Relaxed structures: Fe2AsI

Sheets with different numbers of (001) layers were taken from layered Fe2AsI, stacked as in the bulk. Each sheet stands free in vacuum, and its atoms and in-plane lattice relaxed.

A sheet of Fe2AsI (P4mm), 1 layer, spin-polarized, relaxed in rev-vdW-DF2 (VASP):
4
Lattice="3.5595 0 0 0 3.5595 0 0 0 16.5871" pbc="T T F"
I 1.78 1.78 6.44
Fe 1.78 0 8.482
Fe 0 1.78 8.482
As 0 0 10.129

A sheet of Fe2AsI (P4mm), 2 layers, spin-polarized, relaxed in rev-vdW-DF2 (VASP):
8
Lattice="3.5754 0 0 0 3.5754 0 0 0 22.7192" pbc="T T F"
I 1.788 1.788 6.439
Fe 1.788 0 8.463
Fe 0 1.788 8.463
As 0 0 10.095
I 1.788 1.788 12.638
Fe 1.788 0 14.622
Fe 0 1.788 14.622
As 0 0 16.251

A sheet of Fe2AsI (P4mm), 3 layers, spin-polarized, relaxed in rev-vdW-DF2 (VASP):
12
Lattice="3.5802 0 0 0 3.5802 0 0 0 28.8513" pbc="T T F"
I 1.79 1.79 6.447
Fe 1.79 0 8.468
Fe 0 1.79 8.468
As 0 0 10.097
I 1.79 1.79 12.646
Fe 1.79 0 14.613
Fe 0 1.79 14.613
As 0 0 16.232
I 1.79 1.79 18.757
Fe 1.79 0 20.74
Fe 0 1.79 20.74
As 0 0 22.364

A sheet of Fe2AsI (P4mm), 4 layers, spin-polarized, relaxed in rev-vdW-DF2 (VASP):
16
Lattice="3.5824 0 0 0 3.5824 0 0 0 34.9833" pbc="T T F"
I 1.791 1.791 6.439
Fe 1.791 0 8.459
Fe 0 1.791 8.459
As 0 0 10.086
I 1.791 1.791 12.643
Fe 1.791 0 14.614
Fe 0 1.791 14.614
As 0 0 16.23
I 1.791 1.791 18.773
Fe 1.791 0 20.742
Fe 0 1.791 20.742
As 0 0 22.359
I 1.791 1.791 24.891
Fe 1.791 0 26.876
Fe 0 1.791 26.876
As 0 0 28.498
